Relaxed structures from a DFT study of Sb on C's site in C (Fd-3m)

They can include metastable forms, forms that only their symmetry keeps from distorting, and reference structures, such as a clean host or a free molecule. Many lattices were held, and may come from another functional.

A supercell with the defect (63 C and 1 Sb atoms, charge +1), relaxed in r2SCAN:
64
Lattice="0 0 7.1222 0 -7.1222 0 7.1222 0 0" pbc="T T T"
Sb 0.446 -6.677 0.445
C 4.007 -6.677 0.445
C 2.28 -4.843 0.425
C 0.445 -3.116 0.445
C 4.007 -3.116 0.445
C 5.733 -1.39 0.425
C 5.733 -4.843 0.465
C 2.28 -1.39 0.465
C 3.127 -5.787 1.335
C 1.335 -3.996 1.335
C 4.867 -3.976 1.333
C 3.146 -2.256 1.333
C 6.678 -2.236 1.335
C 4.887 -0.445 1.335
C 6.489 -5.599 1.524
C 1.524 -0.634 1.524
C 3.999 -4.892 2.23
C 2.231 -3.124 2.23
C 5.782 -3.108 2.23
C 4.014 -1.34 2.23
C 2.28 -6.697 2.28
C 5.733 -6.657 2.28
C 0.425 -4.843 2.28
C 0.465 -1.39 2.28
C 1.335 -5.787 3.126
C 4.867 -5.789 3.146
C 3.115 -4.008 3.114
C 6.68 -3.976 3.146
C 1.333 -2.256 3.146
C 4.898 -2.224 3.114
C 3.146 -0.443 3.146
C 6.678 -0.445 3.126
C 0.445 -6.677 4.006
C 4.007 -6.677 4.006
C 2.231 -4.892 3.998
C 5.782 -4.892 4.014
C 0.445 -3.116 4.006
C 4.007 -3.116 4.006
C 2.231 -1.34 4.014
C 5.782 -1.34 3.998
C 3.146 -5.789 4.866
C 6.678 -5.787 4.886
C 1.333 -3.976 4.866
C 4.898 -4.008 4.898
C 6.68 -2.256 4.866
C 3.115 -2.224 4.898
C 1.335 -0.445 4.886
C 4.867 -0.443 4.866
C 2.28 -6.657 5.733
C 5.733 -6.697 5.733
C 0.465 -4.843 5.733
C 0.425 -1.39 5.733
C 4.014 -4.892 5.782
C 2.231 -3.108 5.782
C 5.782 -3.124 5.782
C 3.999 -1.34 5.782
C 1.524 -5.599 6.489
C 6.489 -0.633 6.489
C 4.887 -5.787 6.677
C 3.146 -3.976 6.679
C 6.678 -3.996 6.677
C 4.867 -2.256 6.679
C 1.335 -2.236 6.677
C 3.127 -0.445 6.677

A supercell with the defect (215 C and 1 Sb atoms, charge +1), relaxed in r2SCAN:
216
Lattice="0 0 10.6834 0 -10.6834 0 10.6834 0 0" pbc="T T T"
Sb 0.445 -10.238 0.446
C 4.02 -10.238 0.445
C 7.554 -10.238 0.445
C 5.787 -8.454 0.445
C 2.289 -8.395 0.424
C 0.445 -6.664 0.445
C 4.029 -6.655 0.443
C 7.545 -6.655 0.447
C 2.23 -4.897 0.445
C 5.787 -4.897 0.445
C 9.344 -4.897 0.445
C 0.445 -3.13 0.445
C 4.029 -3.138 0.447
C 7.545 -3.138 0.443
C 9.285 -1.399 0.424
C 5.787 -1.34 0.445
C 9.285 -8.394 0.466
C 2.289 -1.399 0.465
C 3.137 -9.348 1.336
C 6.669 -9.344 1.339
C 4.901 -7.561 1.336
C 1.335 -7.547 1.336
C 8.413 -7.522 1.339
C 3.122 -5.782 1.336
C 6.667 -5.777 1.336
C 10.234 -5.779 1.339
C 1.339 -4.014 1.339
C 4.906 -4.016 1.336
C 8.451 -4.011 1.336
C 3.161 -2.27 1.339
C 6.672 -2.232 1.336
C 10.238 -2.246 1.336
C 4.904 -0.449 1.339
C 8.437 -0.445 1.336
C 10.044 -9.153 1.53
C 1.529 -0.639 1.528
C 5.787 -10.238 2.23
C 4.013 -8.454 2.229
C 7.547 -8.448 2.236
C 2.229 -6.67 2.229
C 5.785 -6.672 2.229
C 9.338 -6.657 2.236
C 0.445 -4.897 2.23
C 4.011 -4.899 2.229
C 7.563 -4.894 2.229
C 2.236 -3.136 2.235
C 5.789 -3.121 2.229
C 9.345 -3.123 2.229
C 4.027 -1.346 2.235
C 7.561 -1.339 2.229
C 2.289 -10.259 2.289
C 9.285 -10.217 2.289
C 0.424 -8.394 2.289
C 0.466 -1.399 2.289
C 1.335 -9.348 3.137
C 4.901 -9.347 3.123
C 3.117 -7.566 3.117
C 6.668 -7.561 3.123
C 1.336 -5.782 3.123
C 4.896 -5.787 3.118
C 8.451 -5.778 3.123
C 3.122 -4.015 3.123
C 6.677 -4.006 3.118
C 10.237 -4.011 3.123
C 4.905 -2.232 3.123
C 8.457 -2.227 3.117
C 6.672 -0.446 3.123
C 10.238 -0.445 3.137
C 8.413 -9.344 3.161
C 10.235 -7.522 3.161
C 1.339 -2.27 3.161
C 3.161 -0.448 3.161
C 0.445 -10.238 4.02
C 4.029 -10.241 4.028
C 7.545 -10.236 4.029
C 2.229 -8.454 4.013
C 5.785 -8.454 4.011
C 9.338 -8.448 4.027
C 0.443 -6.655 4.029
C 4.007 -6.676 4.007
C 7.564 -6.673 4.01
C 2.229 -4.899 4.011
C 5.787 -4.897 4.008
C 9.344 -4.894 4.011
C 0.448 -3.138 4.028
C 4.01 -3.12 4.01
C 7.566 -3.117 4.007
C 2.236 -1.345 4.026
C 5.789 -1.339 4.011
C 9.345 -1.339 4.013
C 3.122 -9.347 4.902
C 6.667 -9.347 4.906
C 10.234 -9.344 4.904
C 1.336 -7.561 4.902
C 4.896 -7.565 4.897
C 8.451 -7.561 4.905
C 3.118 -5.787 4.897
C 6.675 -5.785 4.898
C 10.237 -5.777 4.906
C 1.336 -4.016 4.906
C 4.898 -4.008 4.898
C 8.455 -4.006 4.897
C 3.122 -2.232 4.905
C 6.677 -2.228 4.897
C 10.237 -2.232 4.902
C 1.339 -0.449 4.904
C 4.906 -0.446 4.906
C 8.451 -0.446 4.902
C 2.23 -10.238 5.787
C 5.787 -10.238 5.787
C 9.344 -10.238 5.787
C 0.445 -8.454 5.787
C 4.011 -8.454 5.784
C 7.563 -8.454 5.789
C 2.229 -6.673 5.784
C 5.787 -6.675 5.787
C 9.344 -6.672 5.789
C 0.445 -4.897 5.787
C 4.008 -4.897 5.787
C 7.566 -4.897 5.787
C 2.229 -3.121 5.789
C 5.787 -3.118 5.787
C 9.344 -3.121 5.784
C 0.445 -1.34 5.787
C 4.011 -1.339 5.789
C 7.563 -1.339 5.784
C 1.339 -9.344 6.67
C 4.906 -9.347 6.667
C 8.451 -9.347 6.672
C 3.122 -7.561 6.669
C 6.677 -7.565 6.677
C 10.237 -7.561 6.672
C 1.336 -5.777 6.667
C 4.898 -5.785 6.676
C 8.455 -5.787 6.677
C 3.118 -4.006 6.677
C 6.675 -4.008 6.676
C 10.237 -4.016 6.667
C 1.336 -2.232 6.672
C 4.897 -2.228 6.677
C 8.451 -2.232 6.669
C 3.122 -0.446 6.672
C 6.667 -0.446 6.667
C 10.234 -0.449 6.67
C 4.029 -10.236 7.545
C 7.545 -10.241 7.545
C 2.236 -8.448 7.547
C 0.448 -6.655 7.545
C 0.443 -3.138 7.545
C 9.338 -1.346 7.547
C 0.445 -10.238 7.554
C 5.789 -8.454 7.563
C 9.345 -8.454 7.561
C 4.01 -6.673 7.563
C 7.566 -6.676 7.566
C 2.229 -4.894 7.563
C 5.787 -4.897 7.565
C 9.344 -4.899 7.563
C 4.008 -3.117 7.566
C 7.564 -3.12 7.563
C 2.229 -1.339 7.56
C 5.785 -1.339 7.563
C 3.161 -9.345 8.413
C 10.238 -9.348 8.437
C 1.339 -7.522 8.413
C 10.235 -2.27 8.413
C 1.336 -0.446 8.437
C 8.413 -0.448 8.413
C 6.672 -9.347 8.451
C 4.905 -7.561 8.451
C 8.457 -7.566 8.457
C 3.122 -5.778 8.451
C 6.677 -5.787 8.455
C 10.237 -5.782 8.451
C 1.336 -4.011 8.451
C 4.897 -4.006 8.455
C 8.451 -4.015 8.451
C 3.117 -2.227 8.457
C 6.669 -2.232 8.451
C 4.902 -0.446 8.451
C 9.285 -10.259 9.285
C 2.289 -10.218 9.285
C 5.787 -10.238 9.344
C 7.561 -8.454 9.344
C 0.466 -8.395 9.285
C 4.027 -8.448 9.338
C 2.236 -6.657 9.338
C 5.789 -6.673 9.344
C 9.345 -6.67 9.344
C 0.445 -4.897 9.344
C 4.011 -4.894 9.344
C 7.563 -4.899 9.344
C 2.229 -3.123 9.344
C 5.785 -3.121 9.344
C 9.338 -3.136 9.338
C 0.425 -1.399 9.285
C 4.013 -1.339 9.344
C 7.547 -1.345 9.338
C 1.529 -9.155 10.045
C 10.045 -0.639 10.045
C 4.904 -9.344 10.235
C 8.437 -9.348 10.238
C 6.672 -7.561 10.237
C 3.161 -7.522 10.235
C 10.238 -7.547 10.238
C 1.339 -5.779 10.235
C 4.906 -5.777 10.237
C 8.451 -5.782 10.237
C 3.122 -4.011 10.237
C 6.667 -4.016 10.237
C 10.234 -4.014 10.235
C 8.413 -2.27 10.235
C 1.336 -2.246 10.238
C 4.902 -2.232 10.237
C 3.137 -0.446 10.238
C 6.67 -0.449 10.235

A supercell with the defect (63 C and 1 Sb atoms, charge +1), relaxed in HSE06 with r2SCAN's correction to the forces for the k-mesh:
64
Lattice="0 0 7.0868 0 -7.0868 0 7.0868 0 0" pbc="T T T"
Sb 0.444 -6.645 0.442
C 3.987 -6.645 0.442
C 2.269 -4.819 0.424
C 0.444 -3.101 0.442
C 3.987 -3.101 0.442
C 5.705 -1.384 0.424
C 5.705 -4.819 0.46
C 2.269 -1.384 0.46
C 3.109 -5.757 1.329
C 1.328 -3.976 1.329
C 4.841 -3.956 1.328
C 3.129 -2.244 1.328
C 6.643 -2.223 1.329
C 4.862 -0.442 1.329
C 6.455 -5.569 1.518
C 1.516 -0.63 1.518
C 3.98 -4.868 2.219
C 2.22 -3.108 2.219
C 5.754 -3.094 2.219
C 3.994 -1.334 2.219
C 2.269 -6.663 2.268
C 5.705 -6.627 2.268
C 0.426 -4.819 2.268
C 0.462 -1.384 2.268
C 1.328 -5.757 3.111
C 4.841 -5.759 3.131
C 3.099 -3.987 3.1
C 6.645 -3.956 3.131
C 1.326 -2.244 3.131
C 4.872 -2.213 3.1
C 3.129 -0.44 3.131
C 6.643 -0.442 3.111
C 0.444 -6.645 3.985
C 3.987 -6.645 3.986
C 2.22 -4.868 3.978
C 5.754 -4.868 3.993
C 0.444 -3.101 3.986
C 3.987 -3.101 3.985
C 2.22 -1.334 3.993
C 5.754 -1.334 3.978
C 3.129 -5.759 4.843
C 1.326 -3.956 4.843
C 6.644 -2.244 4.843
C 4.841 -0.44 4.843
C 6.643 -5.757 4.863
C 4.872 -3.987 4.874
C 3.099 -2.213 4.874
C 1.328 -0.442 4.863
C 5.705 -6.663 5.703
C 2.269 -6.626 5.703
C 0.462 -4.819 5.703
C 0.426 -1.383 5.703
C 3.994 -4.868 5.752
C 2.22 -3.094 5.752
C 5.754 -3.108 5.752
C 3.98 -1.334 5.752
C 1.516 -5.569 6.456
C 6.455 -0.63 6.457
C 4.862 -5.757 6.645
C 3.129 -3.956 6.646
C 6.643 -3.976 6.645
C 1.328 -2.223 6.645
C 4.841 -2.244 6.646
C 3.109 -0.442 6.645

A supercell with the defect (63 C and 1 Sb atoms, charge +1), relaxed in PBEsol with r2SCAN's correction to the forces for the k-mesh:
64
Lattice="0 0 7.1099 0 -7.1099 0 7.1099 0 0" pbc="T T T"
Sb 0.445 -6.666 0.444
C 4 -6.666 0.443
C 2.277 -4.834 0.425
C 0.445 -3.111 0.443
C 4 -3.111 0.443
C 5.723 -1.388 0.425
C 5.723 -4.834 0.461
C 2.277 -1.388 0.461
C 3.119 -5.776 1.334
C 1.332 -3.989 1.334
C 4.857 -3.968 1.333
C 3.14 -2.251 1.333
C 6.665 -2.23 1.334
C 4.878 -0.443 1.334
C 6.471 -5.582 1.528
C 1.526 -0.637 1.527
C 3.993 -4.884 2.226
C 2.228 -3.119 2.226
C 5.773 -3.104 2.226
C 4.008 -1.339 2.226
C 2.277 -6.685 2.276
C 5.723 -6.648 2.275
C 0.427 -4.834 2.275
C 0.463 -1.389 2.275
C 1.332 -5.776 3.121
C 4.857 -5.777 3.142
C 3.109 -4 3.11
C 6.666 -3.968 3.142
C 1.331 -2.252 3.142
C 4.888 -2.22 3.11
C 3.14 -0.442 3.142
C 6.665 -0.443 3.121
C 0.445 -6.666 3.998
C 4 -6.666 3.999
C 2.228 -4.884 3.991
C 5.773 -4.884 4.006
C 0.445 -3.111 3.999
C 4 -3.111 3.998
C 2.228 -1.339 4.006
C 5.773 -1.339 3.991
C 3.14 -5.777 4.858
C 6.665 -5.776 4.879
C 1.331 -3.968 4.858
C 4.888 -4 4.89
C 6.666 -2.251 4.858
C 3.109 -2.22 4.89
C 1.332 -0.443 4.879
C 4.857 -0.442 4.858
C 5.723 -6.685 5.721
C 2.277 -6.648 5.721
C 0.463 -4.834 5.721
C 0.427 -1.388 5.721
C 4.008 -4.884 5.771
C 2.228 -3.104 5.771
C 5.773 -3.119 5.771
C 3.993 -1.339 5.771
C 1.526 -5.583 6.473
C 6.472 -0.637 6.473
C 4.878 -5.776 6.667
C 3.14 -3.968 6.668
C 6.665 -3.989 6.667
C 4.857 -2.251 6.668
C 1.332 -2.23 6.667
C 3.119 -0.443 6.667
